Relaxed structures: La2CoNi

Hydrostatic pressure was applied to La2CoNi. The atoms and the lattice relaxed at each pressure.

La2CoNi (R3m), at 2 GPa, relaxed in PBE (VASP):
{"group": "R3m", "cell": {"a": 4.0, "c": 21.267}, "sites": [["Co", "3a", 0, 0, 0.8334], ["La", "3a", 0, 0, 0.4116], ["La", "3a", 0, 0, 0.5886], ["Ni", "3a", 0, 0, 0.1664]]}

La2CoNi (R3m), at 4 GPa, relaxed in PBE (VASP):
{"group": "R3m", "cell": {"a": 3.978, "c": 20.418}, "sites": [["Co", "3a", 0, 0, 0.1667], ["La", "3a", 0, 0, 0.4087], ["La", "3a", 0, 0, 0.591], ["Ni", "3a", 0, 0, 0.8336]]}

La2CoNi (R3m), at 6 GPa, relaxed in PBE (VASP):
{"group": "R3m", "cell": {"a": 3.959, "c": 19.761}, "sites": [["Co", "3a", 0, 0, 0.1669], ["La", "3a", 0, 0, 0.4065], ["La", "3a", 0, 0, 0.5931], ["Ni", "3a", 0, 0, 0.8335]]}
